Relaxed structures: Hf2SnS5Se

Sheets with different numbers of layers were taken from layered Hf2SnS5Se, stacked as in the bulk. Each sheet stands free in vacuum, and its atoms and in-plane lattice relaxed.

Hf2SnS5Se (Cm), relaxed in rVV10:
{"group": "Cm", "cell": {"a": 13.525, "b": 3.713, "c": 8.845, "beta": 104.59}, "sites": [["Hf", "2a", 0.1602, 0.5, 0.3433], ["Hf", "2a", 0.3327, 0, 0.6574], ["S", "2a", 0.026, 0, 0.3103], ["S", "2a", 0.1411, 0.5, 0.0415], ["S", "2a", 0.2002, 0.5, 0.642], ["S", "2a", 0.2964, 0, 0.3617], ["S", "2a", 0.3613, 0, 0.9646], ["Se", "2a", 0.4812, 0.5, 0.681], ["Sn", "2a", 0.0008, 0, 0.9981]]}

A sheet of Hf2SnS5Se (Cm), 1 layer, relaxed in r2SCAN+D3(BJ):
9
Lattice="9.7321 0.0004 0 -0.6896 3.5977 0 0 0 16.2245" pbc="T T F"
Se 6.926 3.193 6.506
S 4.091 0.784 6.831
S 0.774 2.013 6.778
Hf 6.208 1.19 8.115
Sn -0.001 0 8.151
Hf 2.804 2.402 8.346
S 8.326 1.596 9.577
S 4.951 2.814 9.613
S 2.09 0.401 9.718

A sheet of Hf2SnS5Se (Cm), 1 layer, relaxed in rVV10:
9
Lattice="9.8624 0.0022 0 -0.6981 3.6424 0 0 0 16.2245" pbc="T T F"
Se 7 3.23 6.448
S 4.127 0.791 6.835
S 0.823 2.046 6.765
Hf 6.273 1.202 8.086
Sn 9.151 3.642 8.13
Hf 2.848 2.434 8.4
S 8.416 1.613 9.583
S 5.044 2.855 9.622
S 2.138 0.41 9.765

A sheet of Hf2SnS5Se (Cm), 2 layers, relaxed in r2SCAN+D3(BJ):
18
Lattice="9.7251 -0.0003 0 -0.6893 3.5963 0 0 0 22.1983" pbc="T T F"
Se 6.921 3.191 6.476
S 4.084 0.783 6.797
S 0.763 2.01 6.753
Hf 6.202 1.189 8.087
Sn 9.027 3.594 8.129
Hf 2.798 2.401 8.308
S 8.313 1.593 9.56
S 4.944 2.812 9.574
S 2.084 0.4 9.686
Se 4.2 0.805 12.54
S 0.697 1.998 12.818
S 7.079 3.221 12.766
Hf 2.792 2.399 14.146
Sn 6.322 1.212 14.163
Hf 0.08 0.015 14.312
S 2.207 0.423 15.626
S 4.919 2.807 15.592
S 8.412 1.612 15.7

A sheet of Hf2SnS5Se (Cm), 2 layers, relaxed in rVV10:
18
Lattice="9.8613 0.001 0 -0.6985 3.6442 0 0 0 22.1983" pbc="T T F"
Se 6.993 3.229 6.438
S 4.118 0.789 6.809
S 0.795 2.041 6.754
Hf 6.265 1.201 8.077
Sn 9.133 3.639 8.133
Hf 2.834 2.432 8.36
S 8.397 1.609 9.593
S 5.025 2.852 9.597
S 2.127 0.408 9.742
Se 4.246 0.814 12.482
S 7.224 3.274 12.724
S 0.708 2.025 12.801
Sn 6.41 1.229 14.128
Hf 2.825 2.431 14.122
Hf 0.096 0.018 14.333
S 2.262 0.434 15.629
S 4.982 2.844 15.59
S 8.557 1.64 15.72
